Relaxed structures: In3VO4

In In3VO4, a fraction x of the V atoms was replaced by Ta. Every composition used one cell of 16 atoms with 2 of these sites, and the atoms and the lattice relaxed.

In3VO4 (Imm2), relaxed in r2SCAN (VASP):
{"group": "Imm2", "cell": {"a": 5.763, "b": 7.684, "c": 6.698}, "sites": [["In", "2a", 0, 0, 0.9937], ["In", "4d", 0, 0.2439, 0.5513], ["O", "4c", 0.2396, 0, 0.6672], ["O", "4d", 0, 0.3175, 0.8868], ["V", "2b", 0, 0.5, 0.0334]]}

In3VO4 (Imm2), relaxed in HSE06 (VASP):
{"group": "Imm2", "cell": {"a": 5.773, "b": 7.699, "c": 6.932}, "sites": [["In", "2a", 0, 0, 0.9948], ["In", "4d", 0, 0.2444, 0.5612], ["O", "4c", 0.2447, 0, 0.659], ["O", "4d", 0, 0.3196, 0.8873], ["V", "2b", 0, 0.5, 0.0278]]}

In3VO4 (Imm2), relaxed in vdW-DF-C09 (SIESTA):
{"group": "Imm2", "cell": {"a": 5.761, "b": 7.786, "c": 6.382}, "sites": [["In", "2a", 0, 0, 0.0102], ["In", "4d", 0, 0.2385, 0.525], ["O", "4c", 0.2414, 0, 0.6819], ["O", "4d", 0, 0.3177, 0.8873], ["V", "2b", 0, 0.5, 0.0392]]}

In6TaVO8 (Pmm2), relaxed in PBEsol (VASP):
{"group": "Pmm2", "cell": {"a": 5.917, "b": 7.771, "c": 6.461}, "sites": [["In", "1a", 0, 0, 0.0014], ["In", "1d", 0.5, 0.5, 0.5042], ["In", "2g", 0, 0.2491, 0.455], ["In", "2h", 0.5, 0.271, 0.969], ["O", "2e", 0.2253, 0, 0.315], ["O", "2f", 0.2604, 0.5, 0.8267], ["O", "2g", 0, 0.3197, 0.1084], ["O", "2h", 0.5, 0.1934, 0.6266], ["Ta", "1c", 0.5, 0, 0.4601], ["V", "1b", 0, 0.5, 0.9573]]}

In6TaVO8 (Pmm2), relaxed in vdW-DF-C09 (SIESTA):
{"group": "Pmm2", "cell": {"a": 5.927, "b": 7.902, "c": 6.371}, "sites": [["In", "1a", 0, 0, 0.9896], ["In", "1d", 0.5, 0.5, 0.4956], ["In", "2g", 0, 0.2449, 0.4704], ["In", "2h", 0.5, 0.2732, 0.9809], ["O", "2e", 0.2284, 0, 0.3076], ["O", "2f", 0.2571, 0.5, 0.8196], ["O", "2g", 0, 0.3206, 0.1088], ["O", "2h", 0.5, 0.1922, 0.6247], ["Ta", "1c", 0.5, 0, 0.4581], ["V", "1b", 0, 0.5, 0.957]]}

In3TaO4 (Imm2), relaxed in r2SCAN (VASP):
{"group": "Imm2", "cell": {"a": 6.344, "b": 7.749, "c": 5.971}, "sites": [["In", "2a", 0, 0, 0.0059], ["In", "4d", 0, 0.2292, 0.521], ["O", "4c", 0.2078, 0, 0.6706], ["O", "4d", 0, 0.3116, 0.8873], ["Ta", "2b", 0, 0.5, 0.0742]]}

In3TaO4 (Imm2), relaxed in PBEsol (VASP):
{"group": "Imm2", "cell": {"a": 6.305, "b": 7.72, "c": 5.933}, "sites": [["In", "2a", 0, 0, 0.0092], ["In", "4d", 0, 0.2296, 0.5175], ["O", "4c", 0.2083, 0, 0.6742], ["O", "4d", 0, 0.3105, 0.8859], ["Ta", "2b", 0, 0.5, 0.0735]]}

In3TaO4 (Imm2), relaxed in HSE06 (VASP) (doubtful: it relaxed to a cell whose proportions differ from the given one's by over 8%):
{"group": "Imm2", "cell": {"a": 6.142, "b": 7.974, "c": 6.642}, "sites": [["In", "2a", 0, 0, 0.987], ["In", "4d", 0, 0.237, 0.5482], ["O", "4c", 0.2291, 0, 0.6757], ["O", "4d", 0, 0.3137, 0.8802], ["Ta", "2b", 0, 0.5, 0.0424]]}

In3TaO4 (Imm2), relaxed in vdW-DF-C09 (SIESTA) (doubtful: it relaxed to a cell whose proportions differ from the given one's by over 8%):
{"group": "Imm2", "cell": {"a": 6.13, "b": 7.962, "c": 6.302}, "sites": [["In", "2a", 0, 0, 0.0073], ["In", "4d", 0, 0.2322, 0.5219], ["O", "4c", 0.2254, 0, 0.6874], ["O", "4d", 0, 0.3109, 0.8807], ["Ta", "2b", 0, 0.5, 0.0503]]}
